Relaxed structures: TiSiC2

In TiSiC2, every Ti atom was replaced by Nb or Hf. Each began in the structure of TiSiC2, and the atoms and the lattice relaxed within its symmetry.

NbSiC2 (P3m1), relaxed in PBE (GPAW):
{"group": "P3m1", "cell": {"a": 3.233, "c": 10.964}, "sites": [["C", "1a", 0, 0, 0.7746], ["C", "1b", "1/3", "2/3", 0.0004], ["C", "1b", "1/3", "2/3", 0.5042], ["C", "1c", "2/3", "1/3", 0.2284], ["Nb", "1b", "1/3", "2/3", 0.6929], ["Nb", "1c", "2/3", "1/3", 0.4268], ["Si", "1a", 0, 0, 0.9467], ["Si", "1b", "1/3", "2/3", 0.178]]}

NbSiC2 (P3m1), held on the lattice of TiSiC2, relaxed in PBE (GPAW):
{"group": "P3m1", "cell": {"a": 3.216, "c": 10.603}, "sites": [["C", "1a", 0, 0, 0.7737], ["C", "1b", "1/3", "2/3", 0.5029], ["C", "1b", "1/3", "2/3", 0.9995], ["C", "1c", "2/3", "1/3", 0.2269], ["Nb", "1b", "1/3", "2/3", 0.6942], ["Nb", "1c", "2/3", "1/3", 0.4276], ["Si", "1a", 0, 0, 0.9477], ["Si", "1b", "1/3", "2/3", 0.1794]]}
